Relaxed structures: Sb

The crystal structure of Sb was changed from R-3m to Pm-3m, Im-3m or P21/m. The composition was held, and the atoms and the lattice relaxed within each structure's symmetry.

Sb (Pm-3m), started as R-3m, unstable to distortion according to a learned potential, relaxed in PBE+D3(BJ) (VASP):
{"group": "Pm-3m", "cell": {"a": 3.06}, "sites": [["Sb", "1b", 0.5, 0.5, 0.5]]}

Sb (Pm-3m), started as R-3m, unstable to distortion according to a learned potential, relaxed in vdW-DF (SIESTA):
{"group": "Pm-3m", "cell": {"a": 3.184}, "sites": [["Sb", "1b", 0.5, 0.5, 0.5]]}

Sb (Im-3m), unstable to distortion according to a learned potential, relaxed in PBE+D3(BJ) (VASP):
{"group": "Im-3m", "cell": {"a": 3.721}, "sites": [["Sb", "2a", 0, 0, 0]]}

Sb (Im-3m), unstable to distortion according to a learned potential, relaxed in vdW-DF (SIESTA):
{"group": "Im-3m", "cell": {"a": 3.909}, "sites": [["Sb", "2a", 0, 0, 0]]}

Sb (R-3m), unstable to distortion according to a learned potential, relaxed in PBE+D3(BJ) (VASP):
{"group": "R-3m", "cell": {"a": 4.321, "c": 5.32}, "sites": [["Sb", "3b", 0, 0, 0.5]]}

Sb (started in R-3m), unstable to distortion according to a learned potential, relaxed in r2SCAN+D4 (VASP):
{"group": "C2/m", "cell": {"a": 4.343, "b": 4.337, "c": 3.08, "beta": 90.05}, "sites": [["Sb", "2d", 0, 0.5, 0.5]]}

Sb (started in R-3m), unstable to distortion according to a learned potential, relaxed in vdW-DF (SIESTA):
{"group": "C2/m", "cell": {"a": 4.5, "b": 4.506, "c": 3.191, "beta": 90.1}, "sites": [["Sb", "2d", 0, 0.5, 0.5]]}
